Relaxed structures: Zr3Co

Shear strain was applied to Zr3Co between [010] and [001]. The strain is the decrease of the right angle between them, in hundredths of a radian. Only the atoms relaxed in the strained cells.

Zr3Co (Cmcm), relaxed in HSE03:
{"group": "Cmcm", "cell": {"a": 3.196, "b": 10.775, "c": 9.19}, "sites": [["Co", "4c", 0, 0.2226, 0.25], ["Zr", "4c", 0, 0.09, 0.75], ["Zr", "8f", 0, 0.3666, 0.5595]]}

Zr3Co (Cmcm), +0.75% shear strain between [010] and [001], relaxed in r2SCAN:
{"group": "C2/m", "cell": {"a": 10.769, "b": 3.24, "c": 9.071, "beta": 90.43}, "sites": [["Co", "4i", 0.2237, 0, 0.2507], ["Zr", "4i", 0.0856, 0, 0.7503], ["Zr", "4i", 0.1344, 0.5, 0.4424], ["Zr", "4i", 0.1349, 0.5, 0.0577]]}

Zr3Co (Cmcm), +0.75% shear strain between [010] and [001], relaxed in PBEsol:
{"group": "C2/m", "cell": {"a": 10.562, "b": 3.223, "c": 8.937, "beta": 90.43}, "sites": [["Co", "4i", 0.2227, 0, 0.2506], ["Zr", "4i", 0.0843, 0, 0.7502], ["Zr", "4i", 0.1345, 0.5, 0.4451], ["Zr", "4i", 0.1349, 0.5, 0.0549]]}

Zr3Co (Cmcm), +0.75% shear strain between [010] and [001], relaxed in HSE06:
{"group": "C2/m", "cell": {"a": 10.801, "b": 3.175, "c": 9.244, "beta": 90.43}, "sites": [["Co", "4i", 0.222, 0, 0.2508], ["Zr", "4i", 0.0912, 0, 0.7504], ["Zr", "4i", 0.1322, 0.5, 0.4402], ["Zr", "4i", 0.1328, 0.5, 0.0601]]}

Zr3Co (Cmcm), +1.5% shear strain between [010] and [001], relaxed in r2SCAN:
{"group": "C2/m", "cell": {"a": 10.77, "b": 3.24, "c": 9.071, "beta": 90.86}, "sites": [["Co", "4i", 0.2237, 0, 0.2515], ["Zr", "4i", 0.0856, 0, 0.7507], ["Zr", "4i", 0.1342, 0.5, 0.4425], ["Zr", "4i", 0.1352, 0.5, 0.0578]]}

Zr3Co (Cmcm), +1.5% shear strain between [010] and [001], relaxed in PBEsol:
{"group": "C2/m", "cell": {"a": 10.562, "b": 3.223, "c": 8.937, "beta": 90.86}, "sites": [["Co", "4i", 0.2228, 0, 0.2512], ["Zr", "4i", 0.0842, 0, 0.7505], ["Zr", "4i", 0.1343, 0.5, 0.4451], ["Zr", "4i", 0.1351, 0.5, 0.0549]]}

Zr3Co (Cmcm), +1.5% shear strain between [010] and [001], relaxed in HSE06:
{"group": "C2/m", "cell": {"a": 10.802, "b": 3.175, "c": 9.244, "beta": 90.86}, "sites": [["Co", "4i", 0.222, 0, 0.2516], ["Zr", "4i", 0.0912, 0, 0.7507], ["Zr", "4i", 0.1319, 0.5, 0.4403], ["Zr", "4i", 0.1331, 0.5, 0.0602]]}

Zr3Co (Cmcm), +2.25% shear strain between [010] and [001], relaxed in r2SCAN:
{"group": "C2/m", "cell": {"a": 10.77, "b": 3.24, "c": 9.072, "beta": 91.29}, "sites": [["Co", "4i", 0.2238, 0, 0.2522], ["Zr", "4i", 0.0855, 0, 0.751], ["Zr", "4i", 0.1339, 0.5, 0.4425], ["Zr", "4i", 0.1354, 0.5, 0.0578]]}

Zr3Co (Cmcm), +2.25% shear strain between [010] and [001], relaxed in PBEsol:
{"group": "C2/m", "cell": {"a": 10.562, "b": 3.223, "c": 8.938, "beta": 91.29}, "sites": [["Co", "4i", 0.2228, 0, 0.2517], ["Zr", "4i", 0.0842, 0, 0.7507], ["Zr", "4i", 0.134, 0.5, 0.4451], ["Zr", "4i", 0.1354, 0.5, 0.0549]]}

Zr3Co (Cmcm), +2.25% shear strain between [010] and [001], relaxed in HSE03:
{"group": "C2/m", "cell": {"a": 10.775, "b": 3.193, "c": 9.2, "beta": 91.29}, "sites": [["Co", "4i", 0.2227, 0, 0.252], ["Zr", "4i", 0.0901, 0, 0.7508], ["Zr", "4i", 0.1326, 0.5, 0.4408], ["Zr", "4i", 0.1342, 0.5, 0.0597]]}

Zr3Co (Cmcm), +2.25% shear strain between [010] and [001], relaxed in HSE06:
{"group": "C2/m", "cell": {"a": 10.802, "b": 3.175, "c": 9.244, "beta": 91.29}, "sites": [["Co", "4i", 0.2221, 0, 0.2524], ["Zr", "4i", 0.0911, 0, 0.7511], ["Zr", "4i", 0.1316, 0.5, 0.4405], ["Zr", "4i", 0.1335, 0.5, 0.0604]]}
